Relaxed structures: HfNbS2Te2

Superlattices of HfNbS2Te2 and HfNbSe2Te2 were built with (0001) interfaces. Each has n planes of S and then n of Se, and n was varied. Each stands free: its atoms and lattice relaxed, so the two kinds of layer share one in-plane lattice. The two pure crystals are given unstrained, in the same structure.

HfNbS2Te2 (P3m1), relaxed in LDA (VASP):
{"group": "P3m1", "cell": {"a": 3.557, "c": 12.405}, "sites": [["Hf", "1a", 0, 0, 0.4871], ["Nb", "1a", 0, 0, 0.9836], ["S", "1c", "2/3", "1/3", 0.3746], ["S", "1c", "2/3", "1/3", 0.8722], ["Te", "1b", "1/3", "2/3", 0.1372], ["Te", "1b", "1/3", "2/3", 0.6454]]}

HfNbSeSTe2 (P3m1), 1 + 1 superlattice, relaxed in rVV10 (our DFT code):
{"group": "P3m1", "cell": {"a": 3.724, "c": 12.979}, "sites": [["Hf", "1a", 0, 0, 0.4946], ["Nb", "1a", 0, 0, 0.9815], ["S", "1b", "1/3", "2/3", 0.878], ["Se", "1b", "1/3", "2/3", 0.3726], ["Te", "1c", "2/3", "1/3", 0.1286], ["Te", "1c", "2/3", "1/3", 0.6446]]}

HfNbSeSTe2 (P3m1), 1 + 1 superlattice, relaxed in LDA (VASP):
{"group": "P3m1", "cell": {"a": 3.583, "c": 12.525}, "sites": [["Hf", "1a", 0, 0, 0.4945], ["Nb", "1a", 0, 0, 0.982], ["S", "1b", "1/3", "2/3", 0.8725], ["Se", "1b", "1/3", "2/3", 0.3684], ["Te", "1c", "2/3", "1/3", 0.1332], ["Te", "1c", "2/3", "1/3", 0.6493]]}

HfNbSeSTe2 (P3m1), 2 + 2 superlattice, relaxed in r2SCAN+rVV10 (our DFT code):
{"group": "P3m1", "cell": {"a": 3.69, "c": 25.916}, "sites": [["Hf", "1a", 0, 0, 0.2452], ["Hf", "1a", 0, 0, 0.7448], ["Nb", "1a", 0, 0, 0.4979], ["Nb", "1a", 0, 0, 0.989], ["S", "1b", "1/3", "2/3", 0.6928], ["S", "1b", "1/3", "2/3", 0.9377], ["Se", "1b", "1/3", "2/3", 0.1855], ["Se", "1b", "1/3", "2/3", 0.4391], ["Te", "1c", "2/3", "1/3", 0.0611], ["Te", "1c", "2/3", "1/3", 0.3187], ["Te", "1c", "2/3", "1/3", 0.5694], ["Te", "1c", "2/3", "1/3", 0.8187]]}

HfNbSeSTe2 (P3m1), 2 + 2 superlattice, relaxed in rVV10 (our DFT code):
{"group": "P3m1", "cell": {"a": 3.724, "c": 25.994}, "sites": [["Hf", "1a", 0, 0, 0.2448], ["Hf", "1a", 0, 0, 0.7444], ["Nb", "1a", 0, 0, 0.4985], ["Nb", "1a", 0, 0, 0.9885], ["S", "1b", "1/3", "2/3", 0.6918], ["S", "1b", "1/3", "2/3", 0.9368], ["Se", "1b", "1/3", "2/3", 0.1839], ["Se", "1b", "1/3", "2/3", 0.4386], ["Te", "1c", "2/3", "1/3", 0.0619], ["Te", "1c", "2/3", "1/3", 0.3199], ["Te", "1c", "2/3", "1/3", 0.5712], ["Te", "1c", "2/3", "1/3", 0.8198]]}

HfNbSe2Te2 (P3m1), relaxed in r2SCAN+rVV10 (our DFT code):
{"group": "P3m1", "cell": {"a": 3.724, "c": 13.081}, "sites": [["Hf", "1a", 0, 0, 0.4924], ["Nb", "1a", 0, 0, 0.9905], ["Se", "1c", "2/3", "1/3", 0.3751], ["Se", "1c", "2/3", "1/3", 0.8748], ["Te", "1b", "1/3", "2/3", 0.1306], ["Te", "1b", "1/3", "2/3", 0.6366]]}

HfNbSe2Te2 (P3m1), relaxed in rVV10 (our DFT code):
{"group": "P3m1", "cell": {"a": 3.759, "c": 13.127}, "sites": [["Hf", "1a", 0, 0, 0.4919], ["Nb", "1a", 0, 0, 0.9906], ["Se", "1c", "2/3", "1/3", 0.3726], ["Se", "1c", "2/3", "1/3", 0.873], ["Te", "1b", "1/3", "2/3", 0.133], ["Te", "1b", "1/3", "2/3", 0.6389]]}

HfNbSe2Te2 (P3m1), relaxed in LDA (VASP):
{"group": "P3m1", "cell": {"a": 3.618, "c": 12.643}, "sites": [["Hf", "1a", 0, 0, 0.4921], ["Nb", "1a", 0, 0, 0.9904], ["Se", "1c", "2/3", "1/3", 0.3684], ["Se", "1c", "2/3", "1/3", 0.868], ["Te", "1b", "1/3", "2/3", 0.1374], ["Te", "1b", "1/3", "2/3", 0.6437]]}
